Relaxed structures: GaN

In strained GaN, one N atom in 18 was replaced by C, O or S. All runs used one cell of 36 atoms, in which the atoms and the lattice normal to the strained plane relaxed.

GaN (P63mc), under -0.75% of biaxial strain in the (0001) plane, relaxed in PBEsol (Quantum ESPRESSO):
{"group": "P6_3mc", "cell": {"a": 3.159, "c": 5.207}, "sites": [["Ga", "2b", "1/3", "2/3", 0.5027], ["N", "2b", "1/3", "2/3", 0.8773]]}

C substituting for N in GaN (P63mc), under -0.75% of biaxial strain in the (0001) plane, 1 in 18, relaxed in PBEsol (Quantum ESPRESSO):
{"group": "R3m", "cell": {"a": 9.476, "c": 15.703}, "sites": [["C", "3a", 0, 0, 0.1806], ["Ga", "3a", 0, 0, 0.0571], ["Ga", "3a", 0, 0, 0.3896], ["Ga", "3a", 0, 0, 0.7225], ["Ga", "9b", 0.2216, 0.1108, 0.8897], ["Ga", "9b", 0.2218, 0.1109, 0.2245], ["Ga", "9b", 0.222, 0.4439, 0.223], ["Ga", "18c", 0.0012, 0.3337, 0.7235], ["N", "3a", 0, 0, 0.5145], ["N", "3a", 0, 0, 0.847], ["N", "9b", 0.2213, 0.4427, 0.016], ["N", "9b", 0.2218, 0.4437, 0.6795], ["N", "9b", 0.2221, 0.4441, 0.3476], ["N", "18c", 0.0012, 0.3338, 0.5145]]}

O substituting for N in GaN (P63mc), under -0.75% of biaxial strain in the (0001) plane, 1 in 18, relaxed in PBEsol (Quantum ESPRESSO):
{"group": "R3m", "cell": {"a": 9.476, "c": 15.737}, "sites": [["Ga", "3a", 0, 0, 0.0515], ["Ga", "3a", 0, 0, 0.3904], ["Ga", "3a", 0, 0, 0.7236], ["Ga", "9b", 0.2189, 0.4378, 0.8916], ["Ga", "9b", 0.2217, 0.1109, 0.5572], ["Ga", "9b", 0.2218, 0.4437, 0.5561], ["Ga", "18c", 0.0003, 0.3334, 0.39], ["N", "3a", 0, 0, 0.5144], ["N", "3a", 0, 0, 0.8482], ["N", "9b", 0.2218, 0.1109, 0.3479], ["N", "9b", 0.2219, 0.4437, 0.6809], ["N", "9b", 0.2221, 0.111, 0.6815], ["N", "18c", 0.0005, 0.3345, 0.8476], ["O", "3a", 0, 0, 0.1807]]}

S substituting for N in GaN (P63mc), under -0.75% of biaxial strain in the (0001) plane, 1 in 18, relaxed in PBEsol (Quantum ESPRESSO):
{"group": "R3m", "cell": {"a": 9.476, "c": 15.99}, "sites": [["Ga", "3a", 0, 0, 0.0356], ["Ga", "3a", 0, 0, 0.3911], ["Ga", "3a", 0, 0, 0.7228], ["Ga", "9b", 0.2067, 0.4133, 0.8982], ["Ga", "9b", 0.2211, 0.4422, 0.5543], ["Ga", "9b", 0.2213, 0.1106, 0.5577], ["Ga", "18c", 0.0011, 0.3321, 0.7246], ["N", "3a", 0, 0, 0.5145], ["N", "3a", 0, 0, 0.847], ["N", "9b", 0.2198, 0.4396, 0.6775], ["N", "9b", 0.2208, 0.4417, 0.0177], ["N", "9b", 0.2219, 0.4439, 0.3476], ["N", "18c", 0.0012, 0.3321, 0.5139], ["S", "3a", 0, 0, 0.1786]]}
